Relaxed structures: MgV4O10

One point defect at a time was put into MgV4O10: O vacancy (site 3 of 5); V vacancy (6-fold site); V vacancy (4-fold site). The perfect cell has 30 atoms. Its lattice was held, and the atoms relaxed.

MgV4O10 (P-1), spin-polarized, relaxed in HSE06:
{"group": "P-1", "cell": {"a": 4.967, "b": 5.29, "c": 7.745, "alpha": 101.71, "beta": 108.0, "gamma": 100.3}, "sites": [["Mg", "1a", 0, 0, 0], ["O", "2i", 0.0637, 0.7477, 0.7811], ["O", "2i", 0.1402, 0.3527, 0.9511], ["O", "2i", 0.1903, 0.766, 0.4514], ["O", "2i", 0.3894, 0.942, 0.191], ["O", "2i", 0.4839, 0.5206, 0.6999], ["V", "2i", 0.1523, 0.594, 0.2069], ["V", "2i", 0.337, 0.7753, 0.6829]]}

MgV4O10 (P-1), spin-polarized, relaxed in PBEsol:
{"group": "P-1", "cell": {"a": 4.974, "b": 5.26, "c": 7.713, "alpha": 101.84, "beta": 108.01, "gamma": 100.75}, "sites": [["Mg", "1a", 0, 0, 0], ["O", "2i", 0.0583, 0.7483, 0.7795], ["O", "2i", 0.1484, 0.3606, 0.9576], ["O", "2i", 0.1864, 0.7646, 0.4453], ["O", "2i", 0.3864, 0.9362, 0.1894], ["O", "2i", 0.4824, 0.516, 0.6976], ["V", "2i", 0.1589, 0.5945, 0.2048], ["V", "2i", 0.3334, 0.7741, 0.6813]]}

A neutral O vacancy (site 3 of 5) in MgV4O10 (P-1), 30-atom cell, spin-polarized, relaxed in HSE06:
29
Lattice="-4.0275 -5.1996 0.0048 2.6009 -2.0528 7.0642 -5.9061 5.2127 0.037" pbc="T T T"
Mg -4.974 0.007 0.044
Mg -0.053 -0.041 0.023
O -5.406 -1.913 0.237
O -6.435 3.262 0.424
V -3.937 -2.634 1.1
O -8.432 -0.656 1.399
O -3.393 -0.735 1.372
V -5.27 2.68 1.516
O -5.044 -4.208 1.617
O -6.021 0.879 1.612
O -3.53 1.878 2.142
V -2.586 0.542 2.247
O -2.588 -3.284 2.328
V -7.594 0.517 2.336
O 0.139 -2.125 3.209
O -7.382 0.016 3.905
O -2.481 0.131 3.885
O -3.908 -3.93 4.741
V 0.244 -2.572 4.853
V -4.783 -2.564 4.982
O -4.753 1.253 5.016
O -6.391 -2.882 5.544
O -1.312 -2.871 5.472
V -2.322 -4.693 5.601
O -3.887 -1.326 5.744
V -3.072 0.48 5.65
O 1.039 -1.372 5.803
O -0.742 -5.385 6.785
O -1.905 -0.073 6.755

A neutral O vacancy (site 3 of 5) in MgV4O10 (P-1), 30-atom cell, spin-polarized, relaxed in PBEsol:
29
Lattice="-4.0158 -5.1495 0.022 2.6101 -2.0696 7.029 -5.9311 5.1951 0.0209" pbc="T T T"
Mg -4.976 0.037 0.045
Mg -0.03 -0.041 0.002
O -5.456 -1.904 0.245
O -6.458 3.242 0.339
V -3.969 -2.582 1.144
O -3.429 -0.744 1.373
O -8.454 -0.638 1.393
V -5.242 2.67 1.474
O -5.024 -4.155 1.611
O -6.042 0.882 1.597
V -2.586 0.549 2.249
O -3.56 1.899 2.16
O -2.621 -3.206 2.304
V -7.619 0.559 2.331
O 0.107 -2.127 3.158
O -7.429 0.08 3.94
O -2.449 0.132 3.906
O -3.818 -3.99 4.797
V 0.241 -2.568 4.817
V -4.748 -2.599 4.901
O -4.743 1.248 4.937
O -6.357 -2.866 5.493
O -1.325 -2.914 5.488
V -2.28 -4.676 5.639
V -3.107 0.465 5.622
O -3.875 -1.331 5.659
O 1.058 -1.338 5.769
O -0.752 -5.354 6.723
O -1.887 -0.081 6.775

A neutral O vacancy (site 3 of 5) in MgV4O10 (P-1), 30-atom cell, spin-polarized, relaxed in r2SCAN:
29
Lattice="-4.0253 -5.1889 0.0182 2.5656 -2.0406 7.0602 -5.8632 5.1711 0.0476" pbc="T T T"
Mg -4.973 -0.001 0.058
Mg -5.881 5.129 0.054
O -5.447 -1.926 0.225
O -6.41 3.233 0.415
V -3.929 -2.626 1.128
O -8.394 -0.679 1.423
O -3.412 -0.732 1.354
V -5.236 2.657 1.53
O -5.019 -4.216 1.622
O -5.978 0.85 1.65
O -3.505 1.895 2.196
V -2.566 0.528 2.254
O -2.593 -3.238 2.353
V -7.559 0.495 2.384
O 0.083 -2.086 3.201
O -2.445 0.072 3.9
O -7.363 -0.005 3.976
O -3.889 -3.956 4.751
V 0.205 -2.559 4.849
V -4.778 -2.565 4.919
O -4.732 1.214 4.986
O -6.373 -2.898 5.531
O -1.353 -2.884 5.494
V -3.065 0.448 5.636
V -2.348 -4.692 5.659
O -3.894 -1.354 5.761
O 1.018 -1.35 5.815
O -0.758 -5.372 6.777
O -1.892 -0.087 6.782

A neutral V vacancy (6-fold site) in MgV4O10 (P-1), 30-atom cell, spin-polarized, relaxed in HSE06:
29
Lattice="-4.0275 -5.1996 0.0048 2.6009 -2.0528 7.0642 -5.9061 5.2127 0.037" pbc="T T T"
Mg -5.031 -0.1 0.071
Mg -9.881 -0.017 0.165
O -6.155 3.112 0.372
O -3.508 -0.521 1.328
O -8.438 -0.684 1.465
O -1.171 0.62 1.561
O -5.896 0.937 1.667
V -5.193 2.714 1.729
O -3.596 2.082 1.966
O -2.442 -3.36 2.234
V -2.666 0.557 2.175
V -7.525 0.534 2.355
O 0.019 -2.078 3.185
O -5.09 -1.919 3.472
O -2.565 0.15 3.935
O -7.406 0.101 4.026
O -3.746 -3.82 4.707
V 0.255 -2.589 4.908
V -4.766 -2.431 4.914
O -4.747 1.299 5.008
O -1.255 -2.962 5.56
V -2.865 0.39 5.609
V -2.107 -4.821 5.697
O -6.3 -2.997 5.651
O 1.073 -1.368 5.77
O -3.912 -1.216 5.874
O -1.647 -0.329 6.354
O -0.922 -5.363 6.621
O -3.191 -3.989 6.769

A neutral V vacancy (6-fold site) in MgV4O10 (P-1), 30-atom cell, spin-polarized, relaxed in PBEsol:
29
Lattice="-4.0158 -5.1495 0.022 2.6101 -2.0696 7.029 -5.9311 5.1951 0.0209" pbc="T T T"
Mg -4.009 -5.144 0.132
Mg -4.985 -0.088 0.084
O -6.302 3.152 0.328
O -3.48 -0.531 1.348
O -8.424 -0.706 1.355
O -1.124 0.648 1.605
O -5.908 0.924 1.622
V -5.145 2.717 1.597
O -3.565 2.05 2.073
O -2.439 -3.335 2.191
V -2.635 0.545 2.237
V -7.518 0.532 2.29
O 0.077 -2.1 3.109
O -5.092 -1.889 3.415
O -7.417 0.101 3.966
O -2.499 0.096 4.001
O -3.754 -3.816 4.665
V 0.263 -2.607 4.825
V -4.779 -2.434 4.877
O -4.754 1.238 4.942
O -1.274 -2.93 5.489
O -6.341 -2.936 5.61
V -2.117 -4.79 5.656
O 1.062 -1.379 5.722
V -2.935 0.403 5.654
O -3.909 -1.234 5.854
O -0.892 -5.317 6.584
O -1.728 -0.226 6.619
O -3.189 -3.978 6.768

A neutral V vacancy (6-fold site) in MgV4O10 (P-1), 30-atom cell, spin-polarized, relaxed in r2SCAN:
29
Lattice="-4.0253 -5.1889 0.0182 2.5656 -2.0406 7.0602 -5.8632 5.1711 0.0476" pbc="T T T"
Mg -4.002 -5.201 0.125
Mg -4.981 -0.121 0.098
O -6.193 3.106 0.364
O -3.451 -0.548 1.33
O -8.389 -0.73 1.425
O -1.11 0.641 1.604
O -5.861 0.908 1.674
V -5.147 2.707 1.702
O -3.553 2.051 2.071
O -2.46 -3.343 2.245
V -2.619 0.529 2.223
V -7.483 0.498 2.355
O -0.002 -2.038 3.156
O -5.099 -1.894 3.45
O -7.379 0.045 4.03
O -2.504 0.08 3.984
O -3.773 -3.84 4.689
V 0.219 -2.58 4.873
V -4.781 -2.438 4.905
O -4.741 1.242 4.97
O -1.306 -2.941 5.532
V -2.886 0.377 5.65
O -2.3 2.2 5.628
V -2.14 -4.811 5.695
O 1.04 -1.371 5.778
O -3.913 -1.241 5.893
O -1.673 -0.299 6.511
O -0.921 -5.342 6.62
O -3.216 -3.987 6.804

A neutral V vacancy (4-fold site) in MgV4O10 (P-1), 30-atom cell, spin-polarized, relaxed in HSE06:
29
Lattice="-4.0275 -5.1996 0.0048 2.6009 -2.0528 7.0642 -5.9061 5.2127 0.037" pbc="T T T"
Mg -4.864 0.148 0.081
O -5.373 -1.739 0.364
O -6.549 3.495 0.922
O -8.308 -0.697 1.337
O -3.296 -0.629 1.25
O -4.98 -4.207 1.523
V -5.226 2.846 1.499
V -4.301 -2.395 1.568
O -5.966 0.985 1.713
O -2.616 -3.233 1.889
V -2.486 0.536 2.19
V -7.566 0.634 2.206
O -3.397 1.856 2.182
O -4.861 -1.962 2.945
O -5.515 3.059 3.279
O -1.582 -4.815 3.803
O -2.303 -0.055 3.841
V 0.203 -2.881 4.801
O -4.777 0.876 4.791
O -3.765 -4.812 5.274
V -3.062 0.516 5.297
O -1.493 -2.771 5.392
V -2.267 -4.447 5.592
O -2.595 2.04 5.558
O 0.957 -2.043 5.908
O -3.767 -0.941 6.163
O -1.173 -5.446 6.374
O -2.052 0.074 6.956
Mg -7.266 -2.018 7.075

A neutral V vacancy (4-fold site) in MgV4O10 (P-1), 30-atom cell, spin-polarized, relaxed in PBEsol:
29
Lattice="-4.0158 -5.1495 0.022 2.6101 -2.0696 7.029 -5.9311 5.1951 0.0209" pbc="T T T"
Mg -4.888 0.171 0.083
O -5.431 -1.715 0.361
O -6.555 3.486 0.922
O -3.3 -0.635 1.181
O -8.273 -0.661 1.313
O -4.939 -4.183 1.536
V -4.29 -2.363 1.542
V -5.201 2.853 1.528
O -5.924 1.002 1.736
O -2.584 -3.17 1.888
V -2.484 0.524 2.149
O -3.406 1.874 2.142
V -7.551 0.675 2.195
O -4.835 -1.922 2.95
O -5.507 3.091 3.298
O -1.571 -4.78 3.826
O -2.32 -0.124 3.771
O -4.832 0.84 4.719
V 0.17 -2.888 4.811
V -3.118 0.482 5.217
O -3.797 -4.86 5.251
O -1.546 -2.74 5.362
O -2.616 2.026 5.478
V -2.289 -4.436 5.585
O 0.943 -2.083 5.957
O -3.75 -0.898 6.161
O -1.148 -5.399 6.395
O -2.036 0.067 6.892
Mg -7.239 -2.023 7.033

A neutral V vacancy (4-fold site) in MgV4O10 (P-1), 30-atom cell, spin-polarized, relaxed in r2SCAN:
29
Lattice="-4.0253 -5.1889 0.0182 2.5656 -2.0406 7.0602 -5.8632 5.1711 0.0476" pbc="T T T"
Mg -4.876 0.118 0.085
O -5.412 -1.751 0.377
O -6.512 3.444 0.877
O -3.292 -0.652 1.219
O -8.258 -0.722 1.333
V -5.179 2.814 1.517
O -4.952 -4.24 1.556
V -4.304 -2.406 1.561
O -5.9 0.949 1.747
O -2.587 -3.216 1.967
V -2.477 0.501 2.193
V -7.51 0.588 2.244
O -3.386 1.851 2.201
O -4.861 -1.961 2.96
O -5.523 3.077 3.285
O -1.568 -4.88 3.849
O -2.303 -0.126 3.837
V 0.165 -2.835 4.806
O -4.777 0.878 4.782
O -3.814 -4.772 5.271
V -3.046 0.492 5.3
O -1.549 -2.76 5.387
O -2.568 2.039 5.535
V -2.281 -4.454 5.577
O 0.928 -1.976 5.921
O -3.797 -0.924 6.191
O -1.169 -5.388 6.478
O -2.026 0.039 6.938
Mg -7.242 -2.041 7.081
